Crystal record: SnAsSe2 (P21/m)

SnAsSe2 was derived from SnSbSe2 (P21/m) by replacing Sb by As.

Method
We optimised the atoms and lattice with plane-wave PBEsol in GPAW, keeping the symmetry. For comparison we relaxed it with the machine-learned potential SevenNet-l3i5.

Computing times, on virtual CPUs of a shared Intel Xeon server
Method | k-points | One run
PBEsol (GPAW) | 9×10×4 | 2.6 min on 4 CPUs
OFR2 (VASP) | 9×10×4 | not given
HSE06 (VASP) | 8×8×4 | not given
SevenNet-l3i5 | n/a | under 1 s on 1 CPU
One run is the wall time to compute the 8-atom cell from scratch, at fixed geometry with those k-points, plus any analysis of its bands, orbitals and charges, which differs between methods. HSE06 (VASP) takes its exact exchange from every second k-point along each axis.

A machine-learned potential finds that this structure, once disturbed, distorts and gains at least 20 meV per atom. The density of states is a broadened average over interpolated bands, and can be 20% or more from the value at the Fermi level itself.

Structure
The crystal is monoclinic, P21/m (No. 11), with a = 4.527 Å, b = 3.987 Å, c = 10.836 Å, β = 92.3°. Its sites are Se 2e (0.037, 3/4, 0.3619), 2e (0.573, 1/4, 0.1567); Sn 2e (0.195, 3/4, 0.0911); As 2e (0.668, 1/4, 0.4500).

Stability
At 0 K, SevenNet-l3i5 finds it unstable, with imaginary vibration at the zone centre (down to 61i cm⁻¹).

Properties
Method | Formation energy (eV/atom) | Volume per atom (Å³) | Density of states at E_F (states/eV per atom)
PBEsol | −0.190 | 24.42 | 0.21
SevenNet-l3i5 | −0.204 | 27.33 | n/a

It has no band gap in PBEsol, and the states at the Fermi level are mainly Se p and As p. It has none in HSE06 either.